Crystal record: LaYNi2Au (Pmma)

This crystal was built from La2Ni2Au (Cmmm) by making a 2 + 2 superlattice of La and Y (010) planes (on the ordered crystal's own axes).

Structure relaxed by r2SCAN in the program VASP. Relaxed separately: PBEsol (VASP) and the machine-learned potential PET-OMat-S.

Computing times, on virtual CPUs of a shared Intel Xeon server
Method | k-points | One run
r2SCAN (VASP) | 8×8×2 | 2.7 min on 16 CPUs
PBEsol (VASP) | 8×8×2 | 2.7 min on 8 CPUs
PET-OMat-S | n/a | under 1 s on 1 CPU
One run is the wall time to compute the 10-atom cell from scratch, at fixed geometry with those k-points, plus any analysis of its bands, orbitals and charges, which differs between methods.

The properties listed below are for a state with no moment on Ni. The density of states is a broadened average over interpolated bands, and can be 20% or more from the value at the Fermi level itself. The k-mesh alone can make changes of about 3% in the density of states, so its trend here is hardly resolved.

The crystal is orthorhombic (Pmma). Its primitive cell in POSCAR format:
LaYNi2Au
1.0
3.766 0 0
0 3.857 0
0 0 13.8981
Ni Y La Au
4 2 2 2
Direct
0.5 0 0.2983
0.5 0.5 0.8057
0.5 0.5 0.2017
0.5 0 0.6943
0 0 0.1349
0 0.5 0.3651
0 0.5 0.6256
0 0 0.8744
0.5 0.5 0.0104
0.5 0 0.4896

Formation energy (eV/atom): r2SCAN gives −0.573, PBEsol gives −0.556, PET-OMat-S gives −0.583
Volume per atom (Å³): r2SCAN gives 20.19, PBEsol gives 19.52, PET-OMat-S gives 20.54
Bulk modulus (GPa): PET-OMat-S gives 79
Density of states within 0.4 eV of E_F (states/eV per atom): r2SCAN gives 0.72, PBEsol gives 0.73

It has no band gap in r2SCAN.

At 0 K, PET-OMat-S finds no imaginary vibration in a supercell of 40 atoms.